Relaxed structures: MgZn3O4

In MgZn3O4, every Mg atom was replaced by Ca or Cd. Each began in the structure of MgZn3O4, and the atoms and the lattice relaxed within its symmetry.

MgZn3O4 (Cm), relaxed in r2SCAN (VASP):
{"group": "Cm", "cell": {"a": 11.798, "b": 3.255, "c": 5.614, "beta": 118.4}, "sites": [["Mg", "2a", 0.2518, 0, 0.5831], ["O", "2a", 0.0582, 0.5, 0.8916], ["O", "2a", 0.0619, 0, 0.3941], ["O", "2a", 0.3082, 0, 0.9735], ["O", "2a", 0.3087, 0.5, 0.4776], ["Zn", "2a", 0.2503, 0.5, 0.0854], ["Zn", "2a", 0.4991, 0, 0.1685], ["Zn", "2a", 0.4999, 0.5, 0.6643]]}

CaZn3O4 (Cm), relaxed in r2SCAN (VASP):
{"group": "Cm", "cell": {"a": 12.136, "b": 3.383, "c": 5.794, "beta": 117.8}, "sites": [["Ca", "2a", 0.2507, 0, 0.9271], ["O", "2a", 0.0443, 0, 0.717], ["O", "2a", 0.0604, 0.5, 0.2203], ["O", "2a", 0.3064, 0, 0.6158], ["O", "2a", 0.3258, 0.5, 0.1819], ["Zn", "2a", 0.007, 0, 0.3411], ["Zn", "2a", 0.252, 0.5, 0.4152], ["Zn", "2a", 0.4913, 0, 0.8195]]}

CdZn3O4 (Cm), relaxed in r2SCAN (VASP):
{"group": "Cm", "cell": {"a": 12.2, "b": 3.315, "c": 5.782, "beta": 117.78}, "sites": [["Cd", "2a", 0.247, 0, 0.9172], ["O", "2a", 0.0451, 0, 0.7157], ["O", "2a", 0.0621, 0.5, 0.2228], ["O", "2a", 0.3091, 0, 0.6207], ["O", "2a", 0.3258, 0.5, 0.1818], ["Zn", "2a", 0.0066, 0, 0.3397], ["Zn", "2a", 0.2496, 0.5, 0.4123], ["Zn", "2a", 0.4927, 0, 0.8277]]}

CdZn3O4 (Cm), held on the lattice of MgZn3O4, relaxed in r2SCAN (VASP):
{"group": "Cm", "cell": {"a": 11.798, "b": 3.255, "c": 5.614, "beta": 118.4}, "sites": [["Cd", "2a", 0.2455, 0, 0.5719], ["O", "2a", 0.041, 0, 0.3684], ["O", "2a", 0.0623, 0.5, 0.9026], ["O", "2a", 0.3059, 0, 0.9937], ["O", "2a", 0.3282, 0.5, 0.4736], ["Zn", "2a", 0.0116, 0, 0.6824], ["Zn", "2a", 0.2515, 0.5, 0.0894], ["Zn", "2a", 0.4919, 0, 0.1559]]}
